Relaxed structures: TaNbIr2

Biaxial strain was applied to TaNbIr2 in the (001) plane. Positive strain is tensile. The atoms and the rest of the lattice relaxed, so that the only stress is the imposed one.

TaNbIr2 (P4/mmm), relaxed in PBEsol (VASP):
{"group": "P4/mmm", "cell": {"a": 2.847, "c": 7.695}, "sites": [["Ir", "2g", 0, 0, 0.2486], ["Nb", "1d", 0.5, 0.5, 0.5], ["Ta", "1c", 0.5, 0.5, 0]]}

TaNbIr2 (P4/mmm), -1.6% biaxial strain in the (001) plane, relaxed in PBEsol (VASP):
{"group": "P4/mmm", "cell": {"a": 2.802, "c": 7.815}, "sites": [["Ir", "2g", 0, 0, 0.249], ["Nb", "1d", 0.5, 0.5, 0.5], ["Ta", "1c", 0.5, 0.5, 0]]}

TaNbIr2 (P4/mmm), -0.8% biaxial strain in the (001) plane, relaxed in PBEsol (VASP):
{"group": "P4/mmm", "cell": {"a": 2.824, "c": 7.751}, "sites": [["Ir", "2g", 0, 0, 0.2488], ["Nb", "1d", 0.5, 0.5, 0.5], ["Ta", "1c", 0.5, 0.5, 0]]}

TaNbIr2 (P4/mmm), +0.8% biaxial strain in the (001) plane, relaxed in PBEsol (VASP):
{"group": "P4/mmm", "cell": {"a": 2.87, "c": 7.645}, "sites": [["Ir", "2g", 0, 0, 0.2484], ["Nb", "1d", 0.5, 0.5, 0.5], ["Ta", "1c", 0.5, 0.5, 0]]}

TaNbIr2 (P4/mmm), +1.6% biaxial strain in the (001) plane, relaxed in PBEsol (VASP):
{"group": "P4/mmm", "cell": {"a": 2.893, "c": 7.595}, "sites": [["Ir", "2g", 0, 0, 0.2481], ["Nb", "1d", 0.5, 0.5, 0.5], ["Ta", "1c", 0.5, 0.5, 0]]}

TaNbIr2 (P4/mmm), +1.6% biaxial strain in the (001) plane, other dimensions held, relaxed in PBEsol (VASP):
{"group": "P4/mmm", "cell": {"a": 2.893, "c": 7.695}, "sites": [["Ir", "2g", 0, 0, 0.2481], ["Nb", "1d", 0.5, 0.5, 0.5], ["Ta", "1c", 0.5, 0.5, 0]]}
